Relaxed structures: La5Pb3

In La5Pb3, one La atom in 20 (8-fold site) was replaced by K or Sr. All runs used one cell of 32 atoms, in which the atoms and the lattice relaxed.

K substituting for La (8-fold site) in La5Pb3 (P63/mcm), 1 in 20, relaxed in r2SCAN:
{"group": "P312", "cell": {"a": 9.597, "c": 14.339}, "sites": [["K", "1a", 0, 0, 0], ["La", "1b", 0, 0, 0.5], ["La", "1e", "2/3", "1/3", 0], ["La", "1f", "2/3", "1/3", 0.5], ["La", "2g", 0, 0, 0.2488], ["La", "2i", "2/3", "1/3", 0.2542], ["La", "6l", 0.0884, 0.4178, 0.8764], ["La", "6l", 0.0909, 0.4249, 0.3747], ["Pb", "6l", 0.3312, 0.0586, 0.624], ["Pb", "6l", 0.342, 0.0617, 0.13]]}

K substituting for La (8-fold site) in La5Pb3 (P63/mcm), 1 in 20, relaxed in PBE:
{"group": "P312", "cell": {"a": 9.64, "c": 14.243}, "sites": [["K", "1a", 0, 0, 0], ["La", "1b", 0, 0, 0.5], ["La", "1e", "2/3", "1/3", 0], ["La", "1f", "2/3", "1/3", 0.5], ["La", "2g", 0, 0, 0.2498], ["La", "2i", "2/3", "1/3", 0.2544], ["La", "6l", 0.0869, 0.4169, 0.876], ["La", "6l", 0.09, 0.424, 0.3749], ["Pb", "6l", 0.3315, 0.0584, 0.6241], ["Pb", "6l", 0.3412, 0.0608, 0.1302]]}

Sr substituting for La (8-fold site) in La5Pb3 (P63/mcm), 1 in 20, relaxed in r2SCAN:
{"group": "P312", "cell": {"a": 9.585, "c": 14.347}, "sites": [["La", "1b", 0, 0, 0.5], ["La", "1e", "2/3", "1/3", 0], ["La", "1f", "2/3", "1/3", 0.5], ["La", "2g", 0, 0, 0.2525], ["La", "2i", "2/3", "1/3", 0.2527], ["La", "6l", 0.0907, 0.4227, 0.8747], ["La", "6l", 0.0916, 0.425, 0.3754], ["Pb", "6l", 0.333, 0.0592, 0.6242], ["Pb", "6l", 0.3362, 0.0609, 0.1274], ["Sr", "1a", 0, 0, 0]]}

Sr substituting for La (8-fold site) in La5Pb3 (P63/mcm), 1 in 20, relaxed in PBE:
{"group": "P312", "cell": {"a": 9.626, "c": 14.251}, "sites": [["La", "1b", 0, 0, 0.5], ["La", "1e", "2/3", "1/3", 0], ["La", "1f", "2/3", "1/3", 0.5], ["La", "2g", 0, 0, 0.2527], ["La", "2i", "2/3", "1/3", 0.2523], ["La", "6l", 0.0894, 0.4218, 0.8746], ["La", "6l", 0.0908, 0.4241, 0.3753], ["Pb", "6l", 0.3331, 0.0592, 0.6243], ["Pb", "6l", 0.3359, 0.0603, 0.1276], ["Sr", "1a", 0, 0, 0]]}
